Relaxed structures: Ta3Si5C8

The amount of Ge in Ta3Si5C8 was varied, by putting it in place of one C atom (site 3 of 8) in cells of 64 and 16 atoms. In each cell the atoms and the lattice relaxed.

Ta3Si5C8 (P3m1), relaxed in LDA (GPAW):
{"group": "P3m1", "cell": {"a": 3.145, "c": 21.444}, "sites": [["C", "1a", 0, 0, 0.0121], ["C", "1a", 0, 0, 0.2432], ["C", "1a", 0, 0, 0.4984], ["C", "1a", 0, 0, 0.7549], ["C", "1b", "1/3", "2/3", 0.1273], ["C", "1b", "1/3", "2/3", 0.6145], ["C", "1c", "2/3", "1/3", 0.3838], ["C", "1c", "2/3", "1/3", 0.8703], ["Si", "1a", 0, 0, 0.1006], ["Si", "1a", 0, 0, 0.5883], ["Si", "1a", 0, 0, 0.8441], ["Si", "1b", "1/3", "2/3", 0.217], ["Si", "1c", "2/3", "1/3", 0.4715], ["Ta", "1a", 0, 0, 0.3425], ["Ta", "1b", "1/3", "2/3", 0.7139], ["Ta", "1c", "2/3", "1/3", 0.9696]]}

Ge substituting for C (site 3 of 8) in Ta3Si5C8 (P3m1), 3.12% Ge, relaxed in r2SCAN (our DFT code):
{"group": "P3m1", "cell": {"a": 6.367, "c": 21.853}, "sites": [["C", "1a", 0, 0, 0.0107], ["C", "1a", 0, 0, 0.4959], ["C", "1a", 0, 0, 0.755], ["C", "1b", "1/3", "2/3", 0.3879], ["C", "1b", "1/3", "2/3", 0.8689], ["C", "1c", "2/3", "1/3", 0.1231], ["C", "1c", "2/3", "1/3", 0.6165], ["C", "3d", 0.0004, 0.5002, 0.755], ["C", "3d", 0.001, 0.5005, 0.5028], ["C", "3d", 0.1658, 0.3316, 0.6154], ["C", "3d", 0.1675, 0.3349, 0.1232], ["C", "3d", 0.3334, 0.1667, 0.8688], ["C", "3d", 0.3669, 0.1835, 0.3887], ["C", "3d", 0.5006, 0.0013, 0.009], ["C", "3d", 0.5016, 0.0032, 0.2389], ["Ge", "1a", 0, 0, 0.2619], ["Si", "1a", 0, 0, 0.0975], ["Si", "1a", 0, 0, 0.5883], ["Si", "1a", 0, 0, 0.843], ["Si", "1b", "1/3", "2/3", 0.4743], ["Si", "1c", "2/3", "1/3", 0.212], ["Si", "3d", 0.0001, 0.5001, 0.8427], ["Si", "3d", 0.0004, 0.5002, 0.5903], ["Si", "3d", 0.1828, 0.3656, 0.2101], ["Si", "3d", 0.3464, 0.1732, 0.4744], ["Si", "3d", 0.5011, 0.0023, 0.0956], ["Ta", "1a", 0, 0, 0.3748], ["Ta", "1b", "1/3", "2/3", 0.9678], ["Ta", "1c", "2/3", "1/3", 0.7148], ["Ta", "3d", 0.0071, 0.5035, 0.3411], ["Ta", "3d", 0.1664, 0.3328, 0.7147], ["Ta", "3d", 0.331, 0.1655, 0.9678]]}

Ge substituting for C (site 3 of 8) in Ta3Si5C8 (P3m1), 3.12% Ge, relaxed in PBEsol (our DFT code):
{"group": "P3m1", "cell": {"a": 6.341, "c": 21.832}, "sites": [["C", "1a", 0, 0, 0.0108], ["C", "1a", 0, 0, 0.4953], ["C", "1a", 0, 0, 0.7549], ["C", "1b", "1/3", "2/3", 0.3889], ["C", "1b", "1/3", "2/3", 0.8688], ["C", "1c", "2/3", "1/3", 0.1229], ["C", "1c", "2/3", "1/3", 0.6167], ["C", "3d", 0.0007, 0.5003, 0.7548], ["C", "3d", 0.0012, 0.5006, 0.5031], ["C", "3d", 0.1656, 0.3312, 0.6155], ["C", "3d", 0.1673, 0.3347, 0.1232], ["C", "3d", 0.3336, 0.1668, 0.8687], ["C", "3d", 0.3704, 0.1852, 0.3884], ["C", "3d", 0.5007, 0.0015, 0.0087], ["C", "3d", 0.5023, 0.0046, 0.239], ["Ge", "1a", 0, 0, 0.2645], ["Si", "1a", 0, 0, 0.0974], ["Si", "1a", 0, 0, 0.5882], ["Si", "1a", 0, 0, 0.8434], ["Si", "1b", "1/3", "2/3", 0.4748], ["Si", "1c", "2/3", "1/3", 0.2116], ["Si", "3d", 0.0002, 0.5001, 0.8429], ["Si", "3d", 0.0003, 0.5001, 0.5907], ["Si", "3d", 0.1832, 0.3665, 0.2099], ["Si", "3d", 0.3476, 0.1738, 0.4745], ["Si", "3d", 0.5012, 0.0023, 0.0954], ["Ta", "1a", 0, 0, 0.3776], ["Ta", "1b", "1/3", "2/3", 0.9673], ["Ta", "1c", "2/3", "1/3", 0.7145], ["Ta", "3d", 0.0092, 0.5046, 0.3406], ["Ta", "3d", 0.1662, 0.3323, 0.7143], ["Ta", "3d", 0.3303, 0.1652, 0.9672]]}

Ge substituting for C (site 3 of 8) in Ta3Si5C8 (P3m1), 3.12% Ge, relaxed in HSE06 (our DFT code):
{"group": "P3m1", "cell": {"a": 6.357, "c": 21.806}, "sites": [["C", "1a", 0, 0, 0.0108], ["C", "1a", 0, 0, 0.4951], ["C", "1a", 0, 0, 0.7549], ["C", "1b", "1/3", "2/3", 0.389], ["C", "1b", "1/3", "2/3", 0.8689], ["C", "1c", "2/3", "1/3", 0.1228], ["C", "1c", "2/3", "1/3", 0.6166], ["C", "3d", 0.0007, 0.5003, 0.7548], ["C", "3d", 0.0007, 0.5004, 0.5028], ["C", "3d", 0.1657, 0.3314, 0.6152], ["C", "3d", 0.1674, 0.3347, 0.1232], ["C", "3d", 0.3335, 0.1668, 0.8688], ["C", "3d", 0.3686, 0.1843, 0.3881], ["C", "3d", 0.5009, 0.0017, 0.0088], ["C", "3d", 0.5021, 0.0041, 0.2386], ["Ge", "1a", 0, 0, 0.2632], ["Si", "1a", 0, 0, 0.0977], ["Si", "1a", 0, 0, 0.588], ["Si", "1a", 0, 0, 0.8432], ["Si", "1b", "1/3", "2/3", 0.4749], ["Si", "1c", "2/3", "1/3", 0.2114], ["Si", "3d", 0.0001, 0.5, 0.8428], ["Si", "3d", 0.0001, 0.5001, 0.5904], ["Si", "3d", 0.1831, 0.3662, 0.2101], ["Si", "3d", 0.3479, 0.1739, 0.4743], ["Si", "3d", 0.5012, 0.0023, 0.0956], ["Ta", "1a", 0, 0, 0.3768], ["Ta", "1b", "1/3", "2/3", 0.9679], ["Ta", "1c", "2/3", "1/3", 0.715], ["Ta", "3d", 0.0096, 0.5048, 0.341], ["Ta", "3d", 0.1663, 0.3326, 0.7147], ["Ta", "3d", 0.3303, 0.1651, 0.968]]}

Ge substituting for C (site 3 of 8) in Ta3Si5C8 (P3m1), 12.5% Ge, relaxed in r2SCAN (our DFT code):
16
Lattice="3.2031 0 0 -1.6015 2.7739 0 0 0 22.879" pbc="T T T"
Si 0 0 1.811
C 0 1.849 2.429
Si 0 1.849 4.303
Ge 0 0 5.786
Ta 0 0 8.356
C 1.602 0.925 9.286
Si 1.602 0.925 11.166
C 0 0 11.76
Si 0 0 13.68
C 0 1.849 14.261
Ta 0 1.849 16.408
C 0 0 17.277
Si 0 0 19.195
C 1.602 0.925 19.764
Ta 1.602 0.925 21.928
C 0 0 22.83

Ge substituting for C (site 3 of 8) in Ta3Si5C8 (P3m1), 12.5% Ge, relaxed in PBEsol (our DFT code):
16
Lattice="3.1779 0 0 -1.589 2.7522 0 0 0 22.9902" pbc="T T T"
Si 0 0 1.786
C 0 1.835 2.406
Si 0 1.835 4.277
Ge 0 0 5.854
Ta 0 0 8.415
C 1.589 0.917 9.369
Si 1.589 0.917 11.254
C 0 0 11.845
Si 0 0 13.767
C 0 1.835 14.348
Ta 0 1.835 16.48
C 0 0 17.361
Si 0 0 19.286
C 1.589 0.917 19.847
Ta 1.589 0.917 22
C 0 0 22.917

Ge substituting for C (site 3 of 8) in Ta3Si5C8 (P3m1), 12.5% Ge, relaxed in LDA (GPAW):
16
Lattice="3.1585 0 0 -1.5792 2.7353 0 0 0 22.8371" pbc="T T T"
Si 0 0 1.772
C 0 1.824 2.391
Si 0 1.824 4.252
Ge 0 0 5.822
Ta 0 0 8.358
C 1.579 0.912 9.302
Si 1.579 0.912 11.177
C 0 0 11.768
Si 0 0 13.679
C 0 1.824 14.257
Ta 0 1.824 16.372
C 0 0 17.241
Si 0 0 19.158
C 1.579 0.912 19.716
Ta 1.579 0.912 21.849
C 0 0 22.758

Ge substituting for C (site 3 of 8) in Ta3Si5C8 (P3m1), 12.5% Ge, relaxed in HSE06 (our DFT code):
16
Lattice="3.1962 0 0 -1.5981 2.768 0 0 0 22.8668" pbc="T T T"
Si 0 0 1.802
C 0 1.845 2.418
Si 0 1.845 4.286
Ge 0 0 5.788
Ta 0 0 8.358
C 1.598 0.923 9.287
Si 1.598 0.923 11.173
C 0 0 11.758
Si 0 0 13.677
C 0 1.845 14.257
Ta 0 1.845 16.399
C 0 0 17.264
Si 0 0 19.187
C 1.598 0.923 19.75
Ta 1.598 0.923 21.916
C 0 0 22.81
